Relaxed structures: HfZrS4

In HfZrS4, one Zr atom in 9 was replaced by Ti or Nb. All runs used one cell of 54 atoms, in which the atoms and the lattice relaxed.

HfZrS4 (P-3m1), relaxed in PBE+D3(BJ):
{"group": "P-3m1", "cell": {"a": 3.625, "c": 11.478}, "sites": [["Hf", "1b", 0, 0, 0.5], ["S", "2d", "1/3", "2/3", 0.1276], ["S", "2d", "1/3", "2/3", 0.6261], ["Zr", "1a", 0, 0, 0]]}

Ti substituting for Zr in HfZrS4 (P-3m1), 1 in 9, relaxed in PBE+D3(BJ):
{"group": "R-3m", "cell": {"a": 10.834, "c": 34.379}, "sites": [["Hf", "3b", 0, 0, 0.5], ["Hf", "6c", 0, 0, 0.1666], ["Hf", "18g", 0, 0.3334, 0.5], ["S", "18h", 0.106, 0.212, 0.0416], ["S", "18h", 0.11, 0.555, 0.0427], ["S", "18h", 0.111, 0.5555, 0.3759], ["S", "18h", 0.111, 0.5555, 0.2089], ["S", "18h", 0.1111, 0.2222, 0.2089], ["S", "18h", 0.1111, 0.2222, 0.8756], ["Ti", "3a", 0, 0, 0], ["Zr", "6c", 0, 0, 0.3339], ["Zr", "18f", 0, 0.331, 0]]}

Nb substituting for Zr in HfZrS4 (P-3m1), 1 in 9, spin-polarized, relaxed in PBE+D3(BJ):
{"group": "R-3m", "cell": {"a": 10.817, "c": 34.436}, "sites": [["Hf", "3b", 0, 0, 0.5], ["Hf", "6c", 0, 0, 0.1668], ["Hf", "18g", 0, 0.3333, 0.5], ["Nb", "3a", 0, 0, 0], ["S", "18h", 0.107, 0.214, 0.0426], ["S", "18h", 0.1096, 0.5548, 0.3763], ["S", "18h", 0.111, 0.5555, 0.8756], ["S", "18h", 0.1111, 0.2221, 0.8756], ["S", "18h", 0.1111, 0.5555, 0.209], ["S", "18h", 0.1111, 0.2222, 0.3759], ["Zr", "6c", 0, 0, 0.333], ["Zr", "18f", 0, 0.332, 0]]}
